Relaxed structures: SnSi4C5

In SnSi4C5, one C atom in 20 (site 4 of 5) was replaced by N or P. All runs used one cell of 40 atoms, in which the atoms and the lattice relaxed.

SnSi4C5 (R3m), relaxed in PBEsol (VASP):
{"group": "R3m", "cell": {"a": 3.173, "c": 39.208}, "sites": [["C", "3a", 0, 0, 0.1393], ["C", "3a", 0, 0, 0.3932], ["C", "3a", 0, 0, 0.6], ["C", "3a", 0, 0, 0.8692], ["C", "3a", 0, 0, 0.9971], ["Si", "3a", 0, 0, 0.3461], ["Si", "3a", 0, 0, 0.5517], ["Si", "3a", 0, 0, 0.821], ["Si", "3a", 0, 0, 0.9489], ["Sn", "3a", 0, 0, 0.0835]]}

SnSi4C5 (R3m), relaxed in LDA (CP2K):
{"group": "R3m", "cell": {"a": 3.145, "c": 38.766}, "sites": [["C", "3a", 0, 0, 0.1389], ["C", "3a", 0, 0, 0.3938], ["C", "3a", 0, 0, 0.6], ["C", "3a", 0, 0, 0.869], ["C", "3a", 0, 0, 0.9973], ["Si", "3a", 0, 0, 0.3464], ["Si", "3a", 0, 0, 0.5516], ["Si", "3a", 0, 0, 0.8207], ["Si", "3a", 0, 0, 0.9491], ["Sn", "3a", 0, 0, 0.0831]]}

N substituting for C (site 4 of 5) in SnSi4C5 (R3m), 1 in 20, relaxed in PBEsol (VASP):
{"group": "R3m", "cell": {"a": 6.345, "c": 39.07}, "sites": [["C", "3a", 0, 0, 0.0029], ["C", "3a", 0, 0, 0.4003], ["C", "3a", 0, 0, 0.6064], ["C", "3a", 0, 0, 0.8605], ["C", "9b", 0.0007, 0.5003, 0.1308], ["C", "9b", 0.0012, 0.5006, 0.86], ["C", "9b", 0.1668, 0.3335, 0.94], ["C", "9b", 0.1668, 0.3337, 0.3364], ["C", "9b", 0.1676, 0.3352, 0.7338], ["N", "3a", 0, 0, 0.131], ["Si", "3a", 0, 0, 0.051], ["Si", "3a", 0, 0, 0.1792], ["Si", "3a", 0, 0, 0.4487], ["Si", "3a", 0, 0, 0.6538], ["Si", "9b", 0.0001, 0.5001, 0.179], ["Si", "9b", 0.001, 0.5005, 0.0513], ["Si", "9b", 0.0081, 0.504, 0.4484], ["Si", "9b", 0.1668, 0.3336, 0.9872], ["Sn", "3a", 0, 0, 0.9164], ["Sn", "9b", 0.0008, 0.5004, 0.9162]]}

N substituting for C (site 4 of 5) in SnSi4C5 (R3m), 1 in 20, relaxed in r2SCAN (VASP):
{"group": "R3m", "cell": {"a": 6.352, "c": 39.128}, "sites": [["C", "3a", 0, 0, 0.003], ["C", "3a", 0, 0, 0.4003], ["C", "3a", 0, 0, 0.6067], ["C", "3a", 0, 0, 0.8602], ["C", "9b", 0.0005, 0.5003, 0.1308], ["C", "9b", 0.0012, 0.5006, 0.8598], ["C", "9b", 0.1667, 0.3335, 0.9403], ["C", "9b", 0.1668, 0.3336, 0.3365], ["C", "9b", 0.1675, 0.3351, 0.7338], ["N", "3a", 0, 0, 0.131], ["Si", "3a", 0, 0, 0.051], ["Si", "3a", 0, 0, 0.1791], ["Si", "3a", 0, 0, 0.4486], ["Si", "3a", 0, 0, 0.6539], ["Si", "9b", 0.0003, 0.5001, 0.1789], ["Si", "9b", 0.001, 0.5005, 0.0512], ["Si", "9b", 0.0088, 0.5044, 0.4483], ["Si", "9b", 0.1667, 0.3335, 0.9873], ["Sn", "3a", 0, 0, 0.9165], ["Sn", "9b", 0.0008, 0.5004, 0.9164]]}

N substituting for C (site 4 of 5) in SnSi4C5 (R3m), 1 in 20, relaxed in LDA (CP2K):
{"group": "R3m", "cell": {"a": 6.288, "c": 38.635}, "sites": [["C", "3a", 0, 0, 0.0027], ["C", "3a", 0, 0, 0.4003], ["C", "3a", 0, 0, 0.6058], ["C", "3a", 0, 0, 0.8609], ["C", "9b", 0.0006, 0.5003, 0.131], ["C", "9b", 0.0011, 0.5005, 0.8605], ["C", "9b", 0.1667, 0.3334, 0.9394], ["C", "9b", 0.1668, 0.3336, 0.3362], ["C", "9b", 0.1675, 0.335, 0.7337], ["N", "3a", 0, 0, 0.1312], ["Si", "3a", 0, 0, 0.0509], ["Si", "3a", 0, 0, 0.1796], ["Si", "3a", 0, 0, 0.4489], ["Si", "3a", 0, 0, 0.6535], ["Si", "9b", 0.0002, 0.5001, 0.1793], ["Si", "9b", 0.001, 0.5005, 0.0512], ["Si", "9b", 0.0089, 0.5044, 0.4485], ["Si", "9b", 0.1667, 0.3335, 0.9869], ["Sn", "3a", 0, 0, 0.9167], ["Sn", "9b", 0.0008, 0.5004, 0.9165]]}

P substituting for C (site 4 of 5) in SnSi4C5 (R3m), 1 in 20, relaxed in PBEsol (VASP):
{"group": "R3m", "cell": {"a": 6.412, "c": 39.518}, "sites": [["C", "3a", 0, 0, 0.1396], ["C", "3a", 0, 0, 0.3926], ["C", "3a", 0, 0, 0.6002], ["C", "3a", 0, 0, 0.997], ["C", "9b", 0.0045, 0.5022, 0.1381], ["C", "9b", 0.1673, 0.3346, 0.3309], ["C", "9b", 0.1678, 0.3356, 0.7266], ["C", "9b", 0.168, 0.336, 0.2024], ["C", "9b", 0.1689, 0.3379, 0.9346], ["P", "3a", 0, 0, 0.8693], ["Si", "3a", 0, 0, 0.3459], ["Si", "3a", 0, 0, 0.5516], ["Si", "3a", 0, 0, 0.8142], ["Si", "3a", 0, 0, 0.9489], ["Si", "9b", 0.1672, 0.3344, 0.6797], ["Si", "9b", 0.1674, 0.3348, 0.2833], ["Si", "9b", 0.1675, 0.3349, 0.154], ["Si", "9b", 0.1873, 0.3746, 0.8871], ["Sn", "3a", 0, 0, 0.0838], ["Sn", "9b", 0.0015, 0.5007, 0.0824]]}

P substituting for C (site 4 of 5) in SnSi4C5 (R3m), 1 in 20, relaxed in r2SCAN (VASP):
{"group": "R3m", "cell": {"a": 6.419, "c": 39.588}, "sites": [["C", "3a", 0, 0, 0.1398], ["C", "3a", 0, 0, 0.3923], ["C", "3a", 0, 0, 0.6002], ["C", "3a", 0, 0, 0.9969], ["C", "9b", 0.0042, 0.5021, 0.1382], ["C", "9b", 0.1673, 0.3345, 0.3308], ["C", "9b", 0.1677, 0.3355, 0.7263], ["C", "9b", 0.1679, 0.3359, 0.2024], ["C", "9b", 0.1689, 0.3379, 0.9345], ["P", "3a", 0, 0, 0.8694], ["Si", "3a", 0, 0, 0.346], ["Si", "3a", 0, 0, 0.5517], ["Si", "3a", 0, 0, 0.8144], ["Si", "3a", 0, 0, 0.9491], ["Si", "9b", 0.1672, 0.3343, 0.6797], ["Si", "9b", 0.1673, 0.3346, 0.2833], ["Si", "9b", 0.1675, 0.3349, 0.1542], ["Si", "9b", 0.1873, 0.3745, 0.8872], ["Sn", "3a", 0, 0, 0.0836], ["Sn", "9b", 0.0013, 0.5007, 0.0822]]}

P substituting for C (site 4 of 5) in SnSi4C5 (R3m), 1 in 20, relaxed in LDA (CP2K):
{"group": "R3m", "cell": {"a": 6.353, "c": 39.084}, "sites": [["C", "3a", 0, 0, 0.1391], ["C", "3a", 0, 0, 0.3931], ["C", "3a", 0, 0, 0.6002], ["C", "3a", 0, 0, 0.9972], ["C", "9b", 0.0041, 0.5021, 0.1376], ["C", "9b", 0.1673, 0.3346, 0.3311], ["C", "9b", 0.1676, 0.3352, 0.7272], ["C", "9b", 0.1679, 0.3358, 0.2022], ["C", "9b", 0.169, 0.338, 0.9346], ["P", "3a", 0, 0, 0.8693], ["Si", "3a", 0, 0, 0.3462], ["Si", "3a", 0, 0, 0.5516], ["Si", "3a", 0, 0, 0.8141], ["Si", "3a", 0, 0, 0.9491], ["Si", "9b", 0.1672, 0.3343, 0.68], ["Si", "9b", 0.1673, 0.3345, 0.1537], ["Si", "9b", 0.1674, 0.3347, 0.2834], ["Si", "9b", 0.1873, 0.3747, 0.887], ["Sn", "3a", 0, 0, 0.0834], ["Sn", "9b", 0.0016, 0.5008, 0.0821]]}
